Relaxed structures: TiIr3

In TiIr3, every Ti atom was replaced by Sc or Hf. Each began in the structure of TiIr3, and the atoms and the lattice relaxed within its symmetry.

TiIr3 (Pm-3m), relaxed in MS2 (GPAW):
{"group": "Pm-3m", "cell": {"a": 3.831}, "sites": [["Ir", "3c", 0, 0.5, 0.5], ["Ti", "1a", 0, 0, 0]]}

ScIr3 (Pm-3m), relaxed in LDA (VASP):
{"group": "Pm-3m", "cell": {"a": 3.882}, "sites": [["Ir", "3c", 0, 0.5, 0.5], ["Sc", "1a", 0, 0, 0]]}

ScIr3 (Pm-3m), relaxed in mBEEF (VASP):
{"group": "Pm-3m", "cell": {"a": 3.88}, "sites": [["Ir", "3c", 0, 0.5, 0.5], ["Sc", "1a", 0, 0, 0]]}

ScIr3 (Pm-3m), relaxed in MS2 (GPAW):
{"group": "Pm-3m", "cell": {"a": 3.898}, "sites": [["Ir", "3c", 0, 0.5, 0.5], ["Sc", "1a", 0, 0, 0]]}

ScIr3 (Pm-3m), relaxed in HSEsol (our DFT code):
{"group": "Pm-3m", "cell": {"a": 3.878}, "sites": [["Ir", "3c", 0, 0.5, 0.5], ["Sc", "1a", 0, 0, 0]]}

HfIr3 (Pm-3m), relaxed in mBEEF (VASP):
{"group": "Pm-3m", "cell": {"a": 3.888}, "sites": [["Hf", "1a", 0, 0, 0], ["Ir", "3c", 0, 0.5, 0.5]]}

HfIr3 (Pm-3m), relaxed in MS2 (GPAW):
{"group": "Pm-3m", "cell": {"a": 3.915}, "sites": [["Hf", "1a", 0, 0, 0], ["Ir", "3c", 0, 0.5, 0.5]]}

HfIr3 (Pm-3m), relaxed in HSEsol (our DFT code):
{"group": "Pm-3m", "cell": {"a": 3.905}, "sites": [["Hf", "1a", 0, 0, 0], ["Ir", "3c", 0, 0.5, 0.5]]}

ScIr3 (Pm-3m), held on the lattice of TiIr3, relaxed in r2SCAN (our DFT code):
{"group": "Pm-3m", "cell": {"a": 3.851}, "sites": [["Ir", "3c", 0, 0.5, 0.5], ["Sc", "1a", 0, 0, 0]]}

ScIr3 (Pm-3m), held on the lattice of TiIr3, relaxed in PBEsol (our DFT code):
{"group": "Pm-3m", "cell": {"a": 3.833}, "sites": [["Ir", "3c", 0, 0.5, 0.5], ["Sc", "1a", 0, 0, 0]]}

ScIr3 (Pm-3m), held on the lattice of TiIr3, relaxed in LDA (VASP):
{"group": "Pm-3m", "cell": {"a": 3.82}, "sites": [["Ir", "3c", 0, 0.5, 0.5], ["Sc", "1a", 0, 0, 0]]}

ScIr3 (Pm-3m), held on the lattice of TiIr3, relaxed in mBEEF (VASP):
{"group": "Pm-3m", "cell": {"a": 3.807}, "sites": [["Ir", "3c", 0, 0.5, 0.5], ["Sc", "1a", 0, 0, 0]]}

ScIr3 (Pm-3m), held on the lattice of TiIr3, relaxed in MS2 (GPAW):
{"group": "Pm-3m", "cell": {"a": 3.831}, "sites": [["Ir", "3c", 0, 0.5, 0.5], ["Sc", "1a", 0, 0, 0]]}

ScIr3 (Pm-3m), held on the lattice of TiIr3, relaxed in HSE06 (our DFT code):
{"group": "Pm-3m", "cell": {"a": 3.835}, "sites": [["Ir", "3c", 0, 0.5, 0.5], ["Sc", "1a", 0, 0, 0]]}

ScIr3 (Pm-3m), held on the lattice of TiIr3, relaxed in HSEsol (our DFT code):
{"group": "Pm-3m", "cell": {"a": 3.811}, "sites": [["Ir", "3c", 0, 0.5, 0.5], ["Sc", "1a", 0, 0, 0]]}
